Relaxed structures: HfCoNiSi2

Films of HfCoNiSi2 with (100) faces were cut to different thicknesses. Each has the bulk's composition, and bare surfaces. The in-plane lattice was held at the bulk's, and all atoms relaxed.

The (100) surface of HfCoNiSi2 (I-4m2), 3.7 Å film, relaxed in PBE (Quantum ESPRESSO):
10
Lattice="3.7329 0 0 0 9.7022 0 0 0 14.8675" pbc="T T F"
Si 1.866 8.481 5.933
Co 0 7.359 6.32
Si 1.866 1.366 6.491
Ni 0 2.483 6.876
Hf 1.866 4.566 7.196
Hf 0 9.417 7.672
Ni 1.866 7.334 7.991
Si 0 6.217 8.377
Co 1.866 2.508 8.547
Si 0 3.63 8.935
